Relaxed structures: SnO

Sheets with different numbers of (001) layers were taken from layered SnO, stacked as in the bulk. Each sheet stands free in vacuum, and its atoms and in-plane lattice relaxed.

A sheet of SnO (P4/nmm), 1 layer, relaxed in vdW-DF-cx (SIESTA):
4
Lattice="3.8449 0 0 0 3.8449 0 0 0 15.3236" pbc="T T F"
Sn 1.922 0 6.463
O 0 0 7.662
O 1.922 1.922 7.662
Sn 0 1.922 8.86

A sheet of SnO (P4/nmm), 2 layers, relaxed in vdW-DF-cx (SIESTA):
8
Lattice="3.8593 0 0 0 3.8593 0 0 0 20.0707" pbc="T T F"
Sn 1.93 0 6.446
O 0 0 7.634
O 1.93 1.93 7.634
Sn 0 1.93 8.816
Sn 1.93 0 11.255
O 0 0 12.436
O 1.93 1.93 12.436
Sn 0 1.93 13.625

A sheet of SnO (P4/nmm), 3 layers, relaxed in vdW-DF-cx (SIESTA):
12
Lattice="3.8643 0 0 0 3.8643 0 0 0 24.8179" pbc="T T F"
Sn 1.932 0 6.43
O 0 0 7.617
O 1.932 1.932 7.617
Sn 0 1.932 8.797
Sn 1.932 0 11.235
O 0 0 12.409
O 1.932 1.932 12.409
Sn 0 1.932 13.583
Sn 1.932 0 16.021
O 0 0 17.201
O 1.932 1.932 17.201
Sn 0 1.932 18.388
